Cubic CoPtZn2 from first principles

The starting structure is a calculated one from the Open Quantum Materials Database.

Structure relaxed by r2SCAN in our DFT code. Also run on that structure: the hybrid HSE06 (our DFT code) and LDA+SOC (VASP). Relaxed separately: PBEsol (our DFT code).

Computing times, on virtual CPUs of a shared Intel Xeon server
Method | k-points | One run
r2SCAN (our DFT code) | 10×10×10 | 34 s on 1 CPU
r2SCAN (VASP) | 10×10×10 | not given
PBEsol (our DFT code) | 10×10×10 | 24 s on 1 CPU
LDA+SOC (VASP) | 10×10×10 | not given
r2SCAN (our DFT code, second run) | 10×10×10 | 55 s on 1 CPU
mBEEF (VASP) | 10×10×10 | not given
HSE06 (our DFT code) | 10×10×10 | 41 s on 6 CPUs
HSE03 (our DFT code) | 10×10×10 | 41 s on 6 CPUs
PBEsol+DMFT (w2dynamics) | 10×10×10 | not given
One run is the wall time to compute the 4-atom cell from scratch, at fixed geometry with those k-points, plus any analysis of its bands, orbitals and charges, which differs between methods. DMFT's k-points and times are for primitive cells, which can have fewer atoms, and one run covers its bands and all the iterations of its loop.

The properties listed below are for a state with no moment on Co. The Fermi velocity is from interpolated bands, which at times puts it 10 to 20% too low. HSE06 tends to make a metal's bands too wide and its moments too large, so a GGA is often nearer to measurement. The density of states is a broadened average over interpolated bands, and can be 20% or more from the value at the Fermi level itself.

The crystal is cubic (Fm-3m). Its primitive cell in POSCAR format:
CoPtZn2
1.0
0 2.9492 2.9492
2.9492 0 2.9492
2.9492 2.9492 0
Co Zn Pt
1 2 1
Direct
0 0 0
0.25 0.25 0.25
0.75 0.75 0.75
0.5 0.5 0.5

Formation energy (eV/atom): r2SCAN gives −0.239, PBEsol gives −0.267
Volume per atom (Å³): r2SCAN gives 12.83, PBEsol gives 12.69
Bulk modulus (GPa): PBEsol gives 195
Density of states at E_F (states/eV per atom): r2SCAN gives 0.43, HSE06 gives 0.29, PBEsol gives 0.49, LDA+SOC gives 0.52
Shear modulus (GPa): PBEsol gives 64
Debye temperature from elasticity (K): PBEsol gives 324
Highest phonon at Γ (cm⁻¹): PBEsol gives 228
Mean Fermi velocity (10⁵ m/s): r2SCAN gives 5.0, HSE06 gives 7.7, PBEsol gives 4.4

It has no band gap in r2SCAN, and the states at the Fermi level are mainly Co d. It has none in HSE06 or HSE03 either. Dynamical mean-field theory (PBEsol+DMFT in w2dynamics; U = 7.3 eV and J = 0.88 eV on Co d) describes the paramagnet at 600 K. Such results depend on U and J. The paramagnet is a Fermi liquid. It has a mass enhancement of 1.8 and no large unscreened d moment.

At 0 K, PBEsol finds no imaginary vibration at the zone centre.